Relaxed structures: TaTiSi3C5

A uniaxial stress strained TaTiSi3C5 along [001]. Positive strain is tensile. Indices refer to the conventional cell of the ordered crystal (Cm). The atoms and the rest of the lattice relaxed, so that the only stress is the imposed one.

TaTiSi3C5 (Cm), -2% uniaxial strain along [001], relaxed in r2SCAN (VASP):
{"group": "Cm", "cell": {"a": 10.507, "b": 3.195, "c": 7.835, "beta": 118.89}, "sites": [["C", "2a", 0.0003, 0, 0.0176], ["C", "2a", 0.0868, 0.5, 0.3812], ["C", "2a", 0.2152, 0, 0.8228], ["C", "2a", 0.2946, 0.5, 0.1967], ["C", "2a", 0.4074, 0, 0.5824], ["Si", "2a", 0.0979, 0.5, 0.1458], ["Si", "2a", 0.3043, 0.5, 0.9595], ["Si", "2a", 0.3934, 0, 0.3371], ["Ta", "2a", 0.2027, 0, 0.5541], ["Ti", "2a", 0.4974, 0.5, 0.7528]]}

TaTiSi3C5 (Cm), -2% uniaxial strain along [001], relaxed in PBEsol (GPAW):
{"group": "Cm", "cell": {"a": 10.488, "b": 3.191, "c": 7.825, "beta": 118.8}, "sites": [["C", "2a", 0.0003, 0, 0.0166], ["C", "2a", 0.0876, 0.5, 0.3821], ["C", "2a", 0.214, 0, 0.8219], ["C", "2a", 0.2951, 0.5, 0.1971], ["C", "2a", 0.4073, 0, 0.5838], ["Si", "2a", 0.0982, 0.5, 0.1452], ["Si", "2a", 0.3038, 0.5, 0.9588], ["Si", "2a", 0.3935, 0, 0.3371], ["Ta", "2a", 0.2027, 0, 0.5542], ["Ti", "2a", 0.4976, 0.5, 0.7532]]}

TaTiSi3C5 (Cm), -1% uniaxial strain along [001], relaxed in r2SCAN (VASP):
{"group": "Cm", "cell": {"a": 10.498, "b": 3.189, "c": 7.914, "beta": 119.09}, "sites": [["C", "2a", 0.0925, 0.5, 0.4187], ["C", "2a", 0.2053, 0, 0.8035], ["C", "2a", 0.285, 0.5, 0.1778], ["C", "2a", 0.4126, 0, 0.6192], ["C", "2a", 0.4997, 0.5, 0.9824], ["Si", "2a", 0.1065, 0.5, 0.6629], ["Si", "2a", 0.1959, 0, 0.0399], ["Si", "2a", 0.4021, 0, 0.8538], ["Ta", "2a", 0.2973, 0.5, 0.4451], ["Ti", "2a", 0.0031, 0, 0.2468]]}

TaTiSi3C5 (Cm), -1% uniaxial strain along [001], relaxed in PBEsol (GPAW):
{"group": "Cm", "cell": {"a": 10.475, "b": 3.184, "c": 7.905, "beta": 119.0}, "sites": [["C", "2a", 0.0926, 0.5, 0.4173], ["C", "2a", 0.2048, 0, 0.8032], ["C", "2a", 0.2861, 0.5, 0.1787], ["C", "2a", 0.4117, 0, 0.6183], ["C", "2a", 0.4997, 0.5, 0.9834], ["Si", "2a", 0.1064, 0.5, 0.6627], ["Si", "2a", 0.1965, 0, 0.0406], ["Si", "2a", 0.4019, 0, 0.8544], ["Ta", "2a", 0.2974, 0.5, 0.445], ["Ti", "2a", 0.0029, 0, 0.2464]]}

TaTiSi3C5 (Cm), +1% uniaxial strain along [001], relaxed in r2SCAN (VASP):
{"group": "Cm", "cell": {"a": 10.485, "b": 3.177, "c": 8.074, "beta": 119.52}, "sites": [["C", "2a", 0.0924, 0.5, 0.4206], ["C", "2a", 0.205, 0, 0.8037], ["C", "2a", 0.2851, 0.5, 0.1787], ["C", "2a", 0.4115, 0, 0.6198], ["C", "2a", 0.4996, 0.5, 0.9821], ["Si", "2a", 0.1065, 0.5, 0.6628], ["Si", "2a", 0.1963, 0, 0.0389], ["Si", "2a", 0.4023, 0, 0.8531], ["Ta", "2a", 0.2976, 0.5, 0.444], ["Ti", "2a", 0.0036, 0, 0.2463]]}

TaTiSi3C5 (Cm), +1% uniaxial strain along [001], relaxed in PBEsol (GPAW):
{"group": "Cm", "cell": {"a": 10.452, "b": 3.171, "c": 8.064, "beta": 119.39}, "sites": [["C", "2a", 0.0924, 0.5, 0.4193], ["C", "2a", 0.2045, 0, 0.8036], ["C", "2a", 0.2863, 0.5, 0.1798], ["C", "2a", 0.4104, 0, 0.6191], ["C", "2a", 0.4996, 0.5, 0.9833], ["Si", "2a", 0.1063, 0.5, 0.6625], ["Si", "2a", 0.1971, 0, 0.0394], ["Si", "2a", 0.4022, 0, 0.8535], ["Ta", "2a", 0.2976, 0.5, 0.4438], ["Ti", "2a", 0.0036, 0, 0.2457]]}

TaTiSi3C5 (Cm), +2% uniaxial strain along [001], relaxed in r2SCAN (VASP):
{"group": "Cm", "cell": {"a": 10.481, "b": 3.172, "c": 8.154, "beta": 119.73}, "sites": [["C", "2a", 0.0924, 0.5, 0.4214], ["C", "2a", 0.2049, 0, 0.8037], ["C", "2a", 0.2852, 0.5, 0.1792], ["C", "2a", 0.4109, 0, 0.62], ["C", "2a", 0.4995, 0.5, 0.9819], ["Si", "2a", 0.1065, 0.5, 0.6628], ["Si", "2a", 0.1965, 0, 0.0385], ["Si", "2a", 0.4024, 0, 0.8528], ["Ta", "2a", 0.2977, 0.5, 0.4437], ["Ti", "2a", 0.0038, 0, 0.246]]}

TaTiSi3C5 (Cm), +2% uniaxial strain along [001], relaxed in PBEsol (GPAW):
{"group": "Cm", "cell": {"a": 10.443, "b": 3.166, "c": 8.144, "beta": 119.59}, "sites": [["C", "2a", 0.0924, 0.5, 0.4202], ["C", "2a", 0.2044, 0, 0.8036], ["C", "2a", 0.2864, 0.5, 0.1803], ["C", "2a", 0.4098, 0, 0.6193], ["C", "2a", 0.4996, 0.5, 0.9832], ["Si", "2a", 0.1063, 0.5, 0.6624], ["Si", "2a", 0.1973, 0, 0.039], ["Si", "2a", 0.4023, 0, 0.8532], ["Ta", "2a", 0.2978, 0.5, 0.4434], ["Ti", "2a", 0.0039, 0, 0.2454]]}

TaTiSi3C5 (Cm), +2% uniaxial strain along [001], other dimensions held, relaxed in r2SCAN (VASP):
{"group": "Cm", "cell": {"a": 10.541, "b": 3.182, "c": 8.154, "beta": 119.79}, "sites": [["C", "2a", 0.0002, 0, 0.0179], ["C", "2a", 0.0888, 0.5, 0.3806], ["C", "2a", 0.2147, 0, 0.8205], ["C", "2a", 0.2949, 0.5, 0.1962], ["C", "2a", 0.4073, 0, 0.5789], ["Si", "2a", 0.0976, 0.5, 0.1473], ["Si", "2a", 0.3036, 0.5, 0.9612], ["Si", "2a", 0.3936, 0, 0.3374], ["Ta", "2a", 0.2027, 0, 0.5563], ["Ti", "2a", 0.4965, 0.5, 0.7536]]}

TaTiSi3C5 (Cm), +2% uniaxial strain along [001], other dimensions held, relaxed in PBEsol (GPAW):
{"group": "Cm", "cell": {"a": 10.512, "b": 3.177, "c": 8.144, "beta": 119.68}, "sites": [["C", "2a", 0.0927, 0.5, 0.4198], ["C", "2a", 0.2046, 0, 0.8037], ["C", "2a", 0.2864, 0.5, 0.1806], ["C", "2a", 0.41, 0, 0.6187], ["C", "2a", 0.4999, 0.5, 0.9834], ["Si", "2a", 0.1062, 0.5, 0.6622], ["Si", "2a", 0.1971, 0, 0.0393], ["Si", "2a", 0.4023, 0, 0.8531], ["Ta", "2a", 0.2973, 0.5, 0.4434], ["Ti", "2a", 0.0035, 0, 0.2457]]}
